Relaxed structures: ZrHfSi2

In ZrHfSi2, every Hf atom was replaced by V, Nb or W. Each began in the structure of ZrHfSi2, and the atoms and the lattice relaxed within its symmetry.

ZrVSi2 (Pmmm), held on the lattice of ZrHfSi2, relaxed in PBEsol (VASP):
{"group": "Pmmm", "cell": {"a": 3.827, "b": 3.869, "c": 4.665}, "sites": [["Si", "1b", 0.5, 0, 0], ["Si", "1h", 0.5, 0.5, 0.5], ["V", "1c", 0, 0, 0.5], ["Zr", "1e", 0, 0.5, 0]]}
